Relaxed structures: Ag5Cu2Au

The Au and Cu atoms of Ag5Cu2Au were arranged in different patterns on the sites that they share. All patterns used one cell of 16 atoms with 6 of these sites, and the atoms and the lattice relaxed.

Ag5Cu2Au (Pmm2), relaxed in PBEsol (GPAW):
{"group": "Pmm2", "cell": {"a": 2.888, "b": 5.774, "c": 7.42}, "sites": [["Ag", "1c", 0.5, 0, 0.538], ["Ag", "1d", 0.5, 0.5, 0.5357], ["Ag", "1d", 0.5, 0.5, 0.9988], ["Ag", "2g", 0, 0.2491, 0.2674], ["Au", "1c", 0.5, 0, 0.992], ["Cu", "2g", 0, 0.2536, 0.7663]]}

Ag5Cu2Au (P1), relaxed in PBEsol (GPAW):
16
Lattice="5.7484 0.0176 0.0083 -0.0176 -5.7571 0.0068 -2.8854 0.0004 -7.5236" pbc="T T T"
Ag 2.822 -2.84 -7.476
Au -1.366 -4.389 -5.809
Cu 1.363 -4.376 -5.79
Cu -1.381 -1.376 -5.804
Cu 1.342 -1.349 -5.78
Ag 0.022 -2.85 -3.983
Ag 2.832 -2.842 -4.049
Ag 2.84 -0.007 -3.989
Ag 0.031 -0.02 -3.906
Ag 4.266 -4.297 -1.985
Ag 1.451 -1.43 -1.952
Ag 4.276 -1.426 -2.002
Ag 1.444 -4.317 -1.926
Cu 2.916 -0.028 -0.056
Ag 2.907 -2.809 -0.014
Au 5.664 -0.022 -0.014

Ag5Cu2Au (Amm2), relaxed in PBEsol (GPAW):
{"group": "Amm2", "cell": {"a": 5.788, "b": 5.773, "c": 14.912}, "sites": [["Ag", "4c", 0.2431, 0, 0.625], ["Ag", "4c", 0.2442, 0, 0.1183], ["Ag", "4d", 0, 0.2406, 0.489], ["Ag", "4e", 0.5, 0.236, 0.2465], ["Ag", "4e", 0.5, 0.2402, 0.4861], ["Au", "4c", 0.2401, 0, 0.8602], ["Cu", "4c", 0.2315, 0, 0.3625], ["Cu", "4d", 0, 0.2284, 0.2463]]}

Ag5Cu2Au (Pm), relaxed in r2SCAN (VASP):
{"group": "Pm", "cell": {"a": 5.88, "b": 2.91, "c": 7.496, "beta": 90.6}, "sites": [["Ag", "1a", 0.0048, 0, 0.5191], ["Ag", "1a", 0.4772, 0, 0.9986], ["Ag", "1a", 0.495, 0, 0.5352], ["Ag", "1b", 0.2466, 0.5, 0.2606], ["Ag", "1b", 0.7536, 0.5, 0.2494], ["Au", "1b", 0.7751, 0.5, 0.7858], ["Cu", "1a", 0.0179, 0, 0.011], ["Cu", "1b", 0.2297, 0.5, 0.7724]]}

Ag5Cu2Au (Pm), relaxed in PBEsol (GPAW):
{"group": "Pm", "cell": {"a": 5.784, "b": 2.88, "c": 7.481, "beta": 90.67}, "sites": [["Ag", "1a", 0.0051, 0, 0.5197], ["Ag", "1a", 0.4791, 0, 0.0024], ["Ag", "1a", 0.496, 0, 0.5307], ["Ag", "1b", 0.2457, 0.5, 0.2611], ["Ag", "1b", 0.7532, 0.5, 0.2517], ["Au", "1b", 0.7705, 0.5, 0.7833], ["Cu", "1a", 0.0151, 0, 0.012], ["Cu", "1b", 0.2353, 0.5, 0.7711]]}
